Relaxed structures: GaAs

Films of GaAs with (11-20) faces were cut to different thicknesses. Each has the bulk's composition, and bare surfaces. The in-plane lattice was held at the bulk's, and all atoms relaxed.

The (11-20) surface of GaAs (P63mc), 10.0 Å film, relaxed in PBEsol (GPAW):
20
Lattice="6.6093 0 0 0 6.9463 0 0 0 21.0209" pbc="T T F"
As 4.132 1.278 6.292
As 0.827 5.668 6.292
Ga 6.395 0.786 6.986
Ga 3.091 6.16 6.986
Ga 3.388 2.252 8.438
Ga 0.083 4.695 8.438
As 0.901 2.35 8.493
As 4.206 4.597 8.493
Ga 0.075 1.175 10.51
As 4.198 1.162 10.51
As 0.893 5.784 10.51
Ga 3.38 5.771 10.51
As 0.901 2.35 12.528
As 4.206 4.597 12.528
Ga 3.388 2.252 12.583
Ga 0.083 4.695 12.583
Ga 6.395 0.786 14.035
Ga 3.091 6.16 14.035
As 4.132 1.278 14.729
As 0.827 5.668 14.729

The (11-20) surface of GaAs (P63mc), 12.0 Å film, relaxed in PBEsol (GPAW):
24
Lattice="6.6093 0 0 0 6.9463 0 0 0 23.0261" pbc="T T F"
As 4.126 1.273 6.285
As 0.821 5.674 6.285
Ga 6.389 0.79 6.99
Ga 3.084 6.157 6.99
Ga 3.372 2.262 8.418
Ga 0.068 4.684 8.418
As 0.887 2.344 8.512
As 4.192 4.602 8.512
Ga 0.058 1.171 10.536
As 4.189 1.156 10.479
As 0.884 5.79 10.479
Ga 3.363 5.776 10.536
As 0.884 2.317 12.547
Ga 3.363 2.303 12.49
Ga 0.058 4.644 12.49
As 4.189 4.629 12.547
As 4.192 1.129 14.514
As 0.887 5.818 14.514
Ga 0.068 1.211 14.608
Ga 3.372 5.735 14.608
Ga 3.084 2.683 16.036
Ga 6.389 4.263 16.036
As 0.821 2.2 16.741
As 4.126 4.746 16.741
